Crystal record: Mg4RhAu (P4/mmm)

Mg4RhAu was modelled from Mg4RhCu (P4/mmm) by replacing Cu by Au.

Method
Our DFT code relaxed the cell in r2SCAN, with our DFT code's soft PAW datasets, plane waves to 500 eV, Gaussian smearing of 0.1 eV. A copy was also relaxed with the hybrid HSE06 (our DFT code).

Computing times, on virtual CPUs of a shared AMD EPYC server
Method | k-points | One run
r2SCAN (our DFT code) | 12×12×4 | 68 s on 1 CPU
r2SCAN+SOC (our DFT code) | 12×12×4 | 84 s on 1 CPU
HSE06 (our DFT code) | 10×10×3 | 58 s on 4 CPUs
One run is the wall time to compute the 6-atom cell from scratch, at fixed geometry with those k-points, plus any analysis of its bands, orbitals and charges, which differs between methods.

The plasma energy is the unscreened one, from the bands' slopes on the Fermi surface, which was sampled on a fine grid of its own, and not on the k-mesh. It is not the plasmon's energy, which is shifted by transitions between bands. Among metals that have been measured, Drude fits to optical data mostly come within 10% of such values for simple and noble metals. They are up to about 40% lower for transition metals and their compounds, and lower still for strongly correlated ones. The mean over directions is a root mean square. Spin-orbit coupling can matter with Au: in tests on metals with 5d elements, it lowered the plasma energy by 5% typically and 17% at most. The product ρλ of resistivity and mean free path follows from the Fermi surface alone, which was sampled on a fine grid of its own, and not on the k-mesh. It assumes one mean free path λ for all electrons, and gives neither ρ nor λ by itself. The smaller it is, the less resistivity a thin film's or wire's surfaces add. As a guide to real films it is rough: among metals that have been measured, fits to resistivity against thickness match it for some, and are larger for most, at times tenfold. The mean over directions is a harmonic one. Spin-orbit coupling can matter with Au: in tests on W and Pt, it raised ρλ by 10 to 25%. HSE06 tends to make a metal's bands too wide and its moments too large, so a GGA is often nearer to measurement.

Structure
The crystal is tetragonal (P4/mmm). Its primitive cell in extended XYZ format, in Å:
6
Lattice="3.2787 0 0 0 3.2787 0 0 0 9.8821" pbc="T T T"
Mg 0 0 3.389
Mg 0 0 6.493
Mg 1.639 1.639 1.386
Mg 1.639 1.639 8.497
Au 1.639 1.639 4.941
Rh 0 0 0

Properties
Method | Formation energy (eV/atom) | Volume per atom (Å³) | Drude plasma energy (mean over directions), in eV | Resistivity times mean free path, ρλ (mean over directions), in 10⁻¹⁶ Ω m²
r2SCAN | −0.436 | 17.71 | 5.55 | 15.6
HSE06 | −0.484 | 17.81 | n/a | n/a

It has no band gap in r2SCAN. It has none in HSE06 either.

Stability
At 0 K, PBEsol in our DFT code finds an imaginary vibration in a supercell of 192 atoms, which may only come from too few k-points, though PBEsol in the program VASP finds no imaginary vibration at the zone centre.